Relaxed structures: CdSnF6

One point defect at a time was put into CdSnF6: Sn-on-Cd antisite; Sn interstitial; Cu interstitial. The perfect cell has 32 atoms. Its lattice was held, and the atoms relaxed.

A neutral Sn interstitial in CdSnF6 (R-3), 32-atom cell, relaxed in PBE (VASP):
33
Lattice="-5.5783 3.2206 -4.949 0 6.4412 4.949 5.5783 3.2206 -4.949" pbc="T T T"
Cd 2.658 4.897 -7.048
F -1.047 7.96 -6.241
F 1.776 6.709 -6.092
F -1.129 4.71 -5.736
Sn -2.62 7.928 -5.021
Sn 2.464 8.14 -4.897
Sn -0.076 3.438 -4.655
F -1.885 9.537 -4.078
F 4.08 3.175 -3.962
F 3.518 6.701 -3.971
F -4.585 4.619 -3.874
F -1.747 6.746 -3.674
F 0.94 7.96 -3.625
F -1.694 3.068 -3.53
F 0.595 4.933 -3.527
F 0.62 11.292 -2.942
Cd 5.468 6.086 -2.8
Cd -2.347 11.36 -2.653
Cd -0.071 6.594 -2.174
F -3.765 9.778 -2.066
F 4.914 8.044 -1.985
F -0.868 1.082 -1.594
F 2.27 3.24 -1.217
F 1.858 6.067 -1.096
F -4.077 6.26 -1.061
F -1.428 5.204 -1.026
F -0.677 8.328 -0.865
F 1.611 9.89 -0.765
Sn -5.136 9.199 0.17
F 1.292 4.42 1.048
F -2.512 6.428 1.254
F 1.017 8.659 1.469
Sn 0.017 6.443 1.657

A neutral Cu interstitial in CdSnF6 (R-3), 32-atom cell, relaxed in PBE (VASP):
{"group": "R3", "cell": {"a": 11.157, "c": 14.847}, "sites": [["Cd", "3a", 0, 0, 0.5037], ["Cd", "9b", 0.1725, 0.8268, 0.835], ["Cu", "3a", 0, 0, 0.7589], ["F", "9b", 0.0093, 0.3155, 0.2586], ["F", "9b", 0.0123, 0.8269, 0.2576], ["F", "9b", 0.0184, 0.8641, 0.9141], ["F", "9b", 0.0258, 0.1799, 0.4185], ["F", "9b", 0.0278, 0.6781, 0.4138], ["F", "9b", 0.1538, 0.4769, 0.4151], ["F", "9b", 0.1544, 0.0143, 0.0739], ["F", "9b", 0.178, 0.1482, 0.5944], ["Sn", "3a", 0, 0, 0.9957], ["Sn", "9b", 0.0058, 0.5027, 0.0025]]}
